Relaxed structures: Al2CS

Biaxial strain was applied to Al2CS in the (0001) plane. Positive strain is tensile. Indices refer to the conventional cell of the ordered crystal (R3m). The atoms and the rest of the lattice relaxed, so that the only stress is the imposed one.

Al2CS (R3m), -1.2% biaxial strain in the (0001) plane, relaxed in PBE:
{"group": "R3m", "cell": {"a": 3.415, "c": 18.327}, "sites": [["Al", "3a", 0, 0, 0.5206], ["Al", "3a", 0, 0, 0.9782], ["C", "3a", 0, 0, 0.8739], ["S", "3a", 0, 0, 0.3772]]}

Al2CS (R3m), -2.4% biaxial strain in the (0001) plane, relaxed in PBE:
{"group": "R3m", "cell": {"a": 3.374, "c": 18.418}, "sites": [["Al", "3a", 0, 0, 0.0221], ["Al", "3a", 0, 0, 0.4795], ["C", "3a", 0, 0, 0.1257], ["S", "3a", 0, 0, 0.6226]]}

Al2CS (R3m), -3.6% biaxial strain in the (0001) plane, relaxed in PBE:
{"group": "R3m", "cell": {"a": 3.332, "c": 18.505}, "sites": [["Al", "3a", 0, 0, 0.0225], ["Al", "3a", 0, 0, 0.4797], ["C", "3a", 0, 0, 0.1254], ["S", "3a", 0, 0, 0.6224]]}

Al2CS (R3m), -3.6% biaxial strain in the (0001) plane, other dimensions held, relaxed in PBE:
{"group": "R3m", "cell": {"a": 3.332, "c": 18.234}, "sites": [["Al", "3a", 0, 0, 0.0221], ["Al", "3a", 0, 0, 0.4805], ["C", "3a", 0, 0, 0.126], ["S", "3a", 0, 0, 0.6214]]}
